Computed properties of CsRbLaReN4 (I-4)

This crystal was built from Rb2LaReN4 (I-4) by making a 1 + 1 superlattice of Rb and Cs (001) planes (on the ordered crystal's own axes).

How was it computed?
The geometry is from HSE06 (VASP, 520 eV cutoff) under symmetry constraints. Values from r2SCAN (VASP) and the machine-learned potential SevenNet-0+D3(BJ) follow a separate relaxation.

Computing times, on virtual CPUs of a shared Intel Xeon server
Method | k-points | One run
HSE06 (VASP) | 3×3×3 | 6.8 min on 12 CPUs
r2SCAN (VASP) | 5×5×5 | 2.8 min on 2 CPUs
LAK (VASP) | 5×5×5 | 7.8 min on 1 CPU
HSEsol (VASP) | 3×3×3 | 5.2 min on 6 CPUs
SevenNet-0+D3(BJ) | n/a | under 1 s on 1 CPU
One run is the wall time to compute the 8-atom cell from scratch, at fixed geometry with those k-points, plus any analysis of its bands, orbitals and charges, which differs between methods. Semilocal runs correct the energies, forces and stresses of HSE06 (VASP) for a coarse k-mesh, and a single run's time leaves them out.

A machine-learned potential finds that this structure, once disturbed, distorts and gains at least 20 meV per atom. Spin-orbit coupling is left out of the properties listed below, though the crystal holds Re. The HSE06 k-mesh is coarse, which can put its gap about 0.05 eV off.

Where are the atoms?
The crystal is tetragonal (I-4). Its primitive cell in extended XYZ format, in Å:
8
Lattice="3.1745 -3.1745 -4.5609 -3.1745 -3.1745 4.5609 -3.1745 3.1745 -4.5609" pbc="T T T"
N -1.85 0.711 -3.3
N -2.463 -1.325 -1.26
N -1.325 -3.886 1.26
N -0.711 -1.85 -5.821
Cs 0 0 0
Rb 0 -3.174 -2.28
La 0 0 -4.561
Re -3.174 0 -2.28

What is known of its stability?
At 0 K, SevenNet-0+D3(BJ) finds it unstable, with imaginary vibration at the zone centre (down to 49i cm⁻¹).

What does the calculation predict?
Band gap (eV): HSE06 gives 2.88, r2SCAN gives 2.18
Formation energy (eV/atom): HSE06 gives −0.558, r2SCAN gives −0.741, SevenNet-0+D3(BJ) gives −0.724
Volume per atom (Å³): HSE06 gives 22.98, r2SCAN gives 22.82, SevenNet-0+D3(BJ) gives 21.86
Harmonic-mean electron mass (m_e): r2SCAN gives 0.635

In HSE06 the gap is direct; the valence edge is mainly N p.